Trigonal CdHgZn4S6 from first principles

CdHgZn4S6 was modelled from CdHgZn4Te6 (P3m1; itself made from ZnTe by substitution) by replacing Te by S.

We optimised the atoms and lattice with plane-wave r2SCAN in VASP, keeping the symmetry. We then ran G0W0@r2SCAN (VASP) on the result. For comparison we relaxed it with PBEsol (VASP).

Computing times, on virtual CPUs of a shared Intel Xeon server
Method | k-points | One run
r2SCAN (VASP) | 8×8×2 | not given
r2SCAN (GPAW) | 8×8×2 | 18 min on 8 CPUs
PBEsol (VASP) | 8×8×2 | not given
B1WC (VASP) | 4×4×1 | not given
HSE06 (VASP) | 4×4×1 | not given
G0W0@r2SCAN (VASP) | 4×4×1 | not given
evGW0@r2SCAN (VASP) | 4×4×1 | not given
One run is the wall time to compute the 12-atom cell from scratch, at fixed geometry with those k-points, plus any analysis of its bands, orbitals and charges, which differs between methods. Semilocal runs correct the energies, forces and stresses of HSE06 (VASP) for a coarse k-mesh, and a single run's time leaves them out.

The G0W0@r2SCAN gap is rough, as its basis and k-mesh aren't fully converged. Spin-orbit coupling is left out of the properties listed below, though the crystal holds Hg. The formation energy's elemental references include the S8 molecule.

The crystal is trigonal (P3m1). Its primitive cell in extended XYZ format, in Å:
12
Lattice="3.911 0 0 -1.9555 3.3871 0 0 0 19.523" pbc="T T T"
Zn 0 2.258 0.264
Zn 1.956 1.129 3.337
Zn 0 2.258 6.416
Zn 1.956 1.129 9.485
Cd 1.956 1.129 16.507
S 0 2.258 2.596
S 1.956 1.129 5.672
S 0 2.258 8.751
S 1.956 1.129 11.807
S 0 2.258 15.447
S 1.956 1.129 19.041
Hg 0 2.258 12.934

Property | r2SCAN | G0W0@r2SCAN | PBEsol
Band gap (eV) | 1.17 | 1.80 | 0.73
Formation energy (eV/atom) | −0.785 | n/a | −0.643
Volume per atom (Å³) | 21.55 | n/a | 21.13
Harmonic-mean electron mass (m_e) | 0.180 | n/a | 0.132
Harmonic-mean hole mass (m_e) | 0.56 | n/a | 0.45

In r2SCAN the gap is direct; the valence edge is mainly S p. The self-consistent evGW0@r2SCAN in the program VASP gives a band gap of 1.90 eV. HLE16 in the program VASP disagrees on the harmonic-mean electron mass, giving 0.326 m_e.

At 0 K, the machine-learned potential MACE-MPA-0+D3(BJ) finds no imaginary vibration in a supercell of 48 atoms.